Relaxed structures: WO3

Biaxial strain was applied to WO3 in the (001) plane. Positive strain is tensile. The atoms and the rest of the lattice relaxed, so that the only stress is the imposed one.

WO3 (P21/c), -1% biaxial strain in the (001) plane, relaxed in PBEsol (VASP):
{"group": "P2_1/c", "cell": {"a": 7.539, "b": 7.424, "c": 7.742, "beta": 90.83}, "sites": [["O", "4e", 0.0086, 0.7253, 0.5065], ["O", "4e", 0.0353, 0.002, 0.2746], ["O", "4e", 0.2425, 0.2158, 0.7525], ["O", "4e", 0.2577, 0.7134, 0.252], ["O", "4e", 0.4655, 0.0011, 0.2223], ["O", "4e", 0.4924, 0.2225, 0.5066], ["W", "4e", 0.0209, 0.7475, 0.7781], ["W", "4e", 0.4816, 0.2421, 0.7792]]}

WO3 (P21/c), +1% biaxial strain in the (001) plane, relaxed in PBEsol (VASP):
{"group": "P2_1/c", "cell": {"a": 7.691, "b": 7.574, "c": 7.647, "beta": 90.02}, "sites": [["O", "4e", 0.0001, 0.0041, 0.7288], ["O", "4e", 0.0057, 0.7299, 0.4955], ["O", "4e", 0.2435, 0.2485, 0.2481], ["O", "4e", 0.2565, 0.7462, 0.2481], ["O", "4e", 0.4943, 0.2301, 0.4955], ["O", "4e", 0.4977, 0.5042, 0.7289], ["W", "4e", 0.0229, 0.7363, 0.2287], ["W", "4e", 0.477, 0.2364, 0.2287]]}

WO3 (P21/c), +2% biaxial strain in the (001) plane, relaxed in PBEsol (VASP):
{"group": "P2_1/c", "cell": {"a": 7.768, "b": 7.649, "c": 7.512, "beta": 90.01}, "sites": [["O", "4e", 0.0017, 0.2314, 0.0005], ["O", "4e", 0.0019, 0.5088, 0.7694], ["O", "4e", 0.2453, 0.7396, 0.2505], ["O", "4e", 0.2547, 0.2398, 0.2506], ["O", "4e", 0.4982, 0.0089, 0.7695], ["O", "4e", 0.4983, 0.7314, 0.0005], ["W", "4e", 0.0247, 0.2255, 0.2557], ["W", "4e", 0.4754, 0.7255, 0.2556]]}

WO3 (P21/c), +2% biaxial strain in the (001) plane, other dimensions held, relaxed in PBEsol (VASP):
{"group": "P2_1/c", "cell": {"a": 7.768, "b": 7.649, "c": 7.699, "beta": 90.36}, "sites": [["O", "4e", 0.0004, 0.5024, 0.7516], ["O", "4e", 0.0044, 0.7499, 0.4969], ["O", "4e", 0.2456, 0.2475, 0.7477], ["O", "4e", 0.2543, 0.7477, 0.2485], ["O", "4e", 0.495, 0.2492, 0.4968], ["O", "4e", 0.4997, 0.0025, 0.2508], ["W", "4e", 0.0234, 0.735, 0.2312], ["W", "4e", 0.4764, 0.2347, 0.731]]}
